Monoclinic In5PAs2Sb2 from first principles

The starting structure is that of InSb (Fm-3m), with 1/5 of the Sb replaced by P and 2/5 of the Sb replaced by As in one ordered arrangement.

Our DFT code relaxed the cell in r2SCAN, with our DFT code's soft PAW datasets, plane waves to 500 eV, Gaussian smearing of 0.1 eV. A copy was also relaxed with the hybrid HSE06 (our DFT code) and PBEsol (our DFT code).

Computing times, on virtual CPUs of a shared AMD EPYC server
Method | k-points | One run
r2SCAN (our DFT code) | 8×8×8 | 2.1 min on 2 CPUs
PBEsol (our DFT code) | 8×8×8 | 79 s on 2 CPUs
r2SCAN+SOC (our DFT code) | 8×8×8 | 98 s on 8 CPUs
MS-PBEl (VASP) | 8×8×8 | not given
HSE06 (our DFT code) | 8×8×8 | 66 s on 16 CPUs
HISS (our DFT code) | 8×8×8 | 66 s on 16 CPUs
One run is the wall time to compute the 10-atom cell from scratch, at fixed geometry with those k-points, plus any analysis of its bands, orbitals and charges, which differs between methods.

The formation energy's elemental references include orthorhombic P. HSE06 tends to make a metal's bands too wide and its moments too large, so a GGA is often nearer to measurement. The density of states is a broadened average over interpolated bands, and can be 20% or more from the value at the Fermi level itself. The k-mesh alone can make changes of about 3% in the density of states, so its trend here is hardly resolved.

The crystal is monoclinic (C2/m). Its primitive cell in JSON:
{"lattice_angstrom": [[0.0, -4.0535, 0.0], [3.49, 2.0268, 5.9031], [-6.8508, 2.0268, 5.8552]], "species": ["P", "As", "As", "In", "In", "In", "In", "In", "Sb", "Sb"], "fractional": [[0.5, 0.5, 0.5], [0.6996, 0.0886, 0.3106], [0.3004, 0.9114, 0.6894], [0.2966, 0.361, 0.2323], [0.9029, 0.2219, 0.5839], [0.5, 0.0, 0.0], [0.0971, 0.7781, 0.4161], [0.7034, 0.639, 0.7677], [0.1034, 0.3115, 0.8953], [0.8966, 0.6885, 0.1047]]}

Formation energy (eV/atom): r2SCAN gives −0.089, HSE06 gives −0.031, PBEsol gives −0.019
Volume per atom (Å³): r2SCAN gives 24.68, HSE06 gives 24.53, PBEsol gives 24.05
Bulk modulus (GPa): PBEsol gives 64
Density of states at E_F (states/eV per atom): r2SCAN gives 0.47, HSE06 gives 0.38, PBEsol gives 0.49

It has no band gap in r2SCAN. It has none in HSE06 or HISS either.

At 0 K, r2SCAN finds no imaginary vibration at the zone centre.